Computed properties of RhNi2Cu2Al5 (P4mm)

This crystal was derived from CoNi2Cu2Al5 (P4mm; itself made from NiAl by substitution) by replacing Co by Rh.

The DFT code relaxed the cell in r2SCAN, with the DFT code's soft PAW datasets, plane waves to 500 eV, Gaussian smearing of 0.1 eV. A copy was also relaxed with PBEsol and the machine-learned potential PET-OMat-S.

Computing times, on virtual CPUs of a shared AMD EPYC server
Method | k-points | One run
r2SCAN | 11×11×2 | 60 s on 1 CPU
PBEsol | 11×11×2 | 30 s on 1 CPU
r2SCAN (second run) | 11×11×2 | 40 s on 1 CPU
PET-OMat-S | n/a | under 1 s on 1 CPU
One run is the wall time to compute the 10-atom cell from scratch, at fixed geometry with those k-points, plus any analysis of its bands, orbitals and charges, which differs between methods.

r2SCAN: This metal's shear constants change too much with the k-mesh or smearing to give. The properties listed below are for a state with no moment on Ni. The density of states is a broadened average over interpolated bands, and can be 20% or more from the value at the Fermi level itself.

The crystal is tetragonal (P4mm). Its primitive cell in JSON:
{"lattice_angstrom": [[2.9403, 0.0, 0.0], [0.0, 2.9403, 0.0], [0.0, 0.0, 14.4666]], "species": ["Al", "Al", "Al", "Al", "Al", "Rh", "Ni", "Ni", "Cu", "Cu"], "fractional": [[0.5, 0.5, 0.1029], [0.5, 0.5, 0.309], [0.5, 0.5, 0.4995], [0.5, 0.5, 0.6904], [0.5, 0.5, 0.898], [0.0, 0.0, 0.7968], [0.0, 0.0, 0.4009], [0.0, 0.0, 0.5955], [0.0, 0.0, 0.002], [0.0, 0.0, 0.2051]]}

Property | r2SCAN | PBEsol | PET-OMat-S
Formation energy (eV/atom) | −0.588 | −0.566 | −0.553
Volume per atom (Å³) | 12.51 | 12.47 | 12.81
Bulk modulus (GPa) | 165 | 162 | 146
Density of states at E_F (states/eV per atom) | 0.33 | 0.35 | n/a
Highest phonon at Γ (cm⁻¹) | n/a | 386 | 372

It has no band gap in r2SCAN.

At 0 K, PBEsol finds no imaginary vibration at the zone centre.